Crystal record: Lu2HfSiO7 (Cm)

Lu2HfSiO7 was derived from Y2HfSiO7 (Cm; itself made from Y2Hf2O7 by substitution) by replacing Y by Lu.

GPAW relaxed the cell in PBEsol, with GPAW's PBE PAW data sets, plane waves to 800 eV, Gaussian smearing of 0.02 eV. That geometry also served for the hybrid HSEsol (VASP) and mBJ (VASP). A copy was also relaxed with the machine-learned potential SevenNet-0.

Computing times, on virtual CPUs of a shared server
Method | k-points | One run
PBEsol (GPAW) | 4×4×5 | 4.2 min on 4 CPUs
mBJ (VASP) | 4×4×5 | not given
HSEsol (VASP) | 3×3×3 | not given
SevenNet-0 | n/a | under 1 s on 1 CPU
One run is the wall time to compute the 11-atom cell from scratch, at fixed geometry with those k-points, plus any analysis of its bands, orbitals and charges, which differs between methods.

The HSEsol k-mesh misses a band edge, which was reached by a step of 0.10 eV along the PBEsol bands.

data_Lu2HfSiO7
_symmetry_space_group_name_H-M 'Cm'
_symmetry_Int_Tables_number 8
_cell_length_a 6.711
_cell_length_b 9.042
_cell_length_c 5.187
_cell_angle_alpha 90
_cell_angle_beta 101.18
_cell_angle_gamma 90
loop_
_atom_site_label
_atom_site_fract_x
_atom_site_fract_y
_atom_site_fract_z
O1 0.2473 0.1823 0.2009
O2 0.3981 0 0.7775
O3 0.9762 0 0.4681
O4 0.576 0 0.3246
O5 0.267 0.3491 0.7726
Si1 0.7679 0 0.588
Lu1 0.4981 0.1965 0.9933
Hf1 0.2568 0 0.4082

Lu has 6 O at 2.11 to 2.46 Å; Hf has 5 O at 1.96 to 2.27 Å; Si has 4 O at 1.64 to 1.69 Å.

At 0 K, SevenNet-0 finds no imaginary vibration in a supercell of 22 atoms.

Property | Method and value
Band gap (eV) | PBEsol gives 4.32, HSEsol gives 6.02, mBJ gives 6.77
Formation energy (eV/atom) | PBEsol gives −3.319, SevenNet-0 gives −3.436
Volume per atom (Å³) | PBEsol gives 14.04, SevenNet-0 gives 14.19
Bulk modulus (GPa) | SevenNet-0 gives 120
Harmonic-mean electron mass (m_e) | PBEsol gives 0.441, mBJ gives 0.529

In PBEsol the gap is indirect; the valence edge is mainly O p and Lu f.